Relaxed structures: Si2C3

In Si2C3, every Si atom was replaced by Ge or Sn. Each began in the structure of Si2C3, and the atoms and the lattice relaxed within its symmetry.

Si2C3 (R3m), unstable to distortion according to a learned potential, relaxed in rev-vdW-DF2 (VASP):
{"group": "R3m", "cell": {"a": 2.817, "c": 42.003}, "sites": [["C", "3a", 0, 0, 0.0028], ["C", "3a", 0, 0, 0.2124], ["C", "3a", 0, 0, 0.3482], ["C", "3a", 0, 0, 0.3848], ["C", "3a", 0, 0, 0.6072], ["C", "3a", 0, 0, 0.73], ["Si", "3a", 0, 0, 0.1676], ["Si", "3a", 0, 0, 0.5628], ["Si", "3a", 0, 0, 0.7766], ["Si", "3a", 0, 0, 0.9575]]}

Sn2C3 (R3m), unstable to distortion according to a learned potential, relaxed in rev-vdW-DF2 (VASP):
{"group": "R3m", "cell": {"a": 3.147, "c": 50.379}, "sites": [["C", "3a", 0, 0, 0.2774], ["C", "3a", 0, 0, 0.3902], ["C", "3a", 0, 0, 0.6208], ["C", "3a", 0, 0, 0.6504], ["C", "3a", 0, 0, 0.7856], ["C", "3a", 0, 0, 0.994], ["Sn", "3a", 0, 0, 0.0375], ["Sn", "3a", 0, 0, 0.2323], ["Sn", "3a", 0, 0, 0.4326], ["Sn", "3a", 0, 0, 0.8292]]}

Ge2C3 (R3m), held on the lattice of Si2C3, relaxed in rev-vdW-DF2 (VASP):
{"group": "R3m", "cell": {"a": 2.817, "c": 41.978}, "sites": [["C", "3a", 0, 0, 0.005], ["C", "3a", 0, 0, 0.2106], ["C", "3a", 0, 0, 0.3494], ["C", "3a", 0, 0, 0.385], ["C", "3a", 0, 0, 0.6074], ["C", "3a", 0, 0, 0.729], ["Ge", "3a", 0, 0, 0.1652], ["Ge", "3a", 0, 0, 0.5629], ["Ge", "3a", 0, 0, 0.7761], ["Ge", "3a", 0, 0, 0.9595]]}
